Relaxed structures: NiCu5Al4

The amount of Sn in NiCu5Al4 was varied, by putting it in place of one Al atom (site 1 of 4) in cells of 30 and 10 atoms. In each cell the atoms and the lattice relaxed.

Sn substituting for Al (site 1 of 4) in NiCu5Al4 (P3m1), 8.33% Sn, spin-polarized, relaxed in PBEsol:
{"group": "P31m", "cell": {"a": 4.568, "c": 22.667}, "sites": [["Al", "1a", 0, 0, 0.4298], ["Al", "1a", 0, 0, 0.6172], ["Al", "2b", "1/3", "2/3", 0.4296], ["Al", "2b", "1/3", "2/3", 0.6144], ["Al", "2b", "1/3", "2/3", 0.9013], ["Al", "3c", 0, 0.3355, 0.7238], ["Cu", "1a", 0, 0, 0.0783], ["Cu", "2b", "1/3", "2/3", 0.0793], ["Cu", "3c", 0, 0.3318, 0.5216], ["Cu", "3c", 0, 0.3322, 0.167], ["Cu", "3c", 0, 0.3326, 0.34], ["Cu", "3c", 0, 0.3332, 0.9904], ["Ni", "1a", 0, 0, 0.253], ["Ni", "2b", "1/3", "2/3", 0.2531], ["Sn", "1a", 0, 0, 0.8377]]}

Sn substituting for Al (site 1 of 4) in NiCu5Al4 (P3m1), 25% Sn, spin-polarized, relaxed in PBEsol:
10
Lattice="2.775 0 0 -1.3875 2.4032 0 0 0 21.2189" pbc="T T T"
Cu 1.387 0.801 0.361
Sn 0 0 2.686
Al 1.387 0.801 5.625
Al 0 0 8.007
Cu 1.387 0.801 10.039
Al 0 0 12.053
Cu 1.387 0.801 14.002
Ni 0 0 15.892
Cu 1.387 0.801 17.761
Cu 0 0 19.669
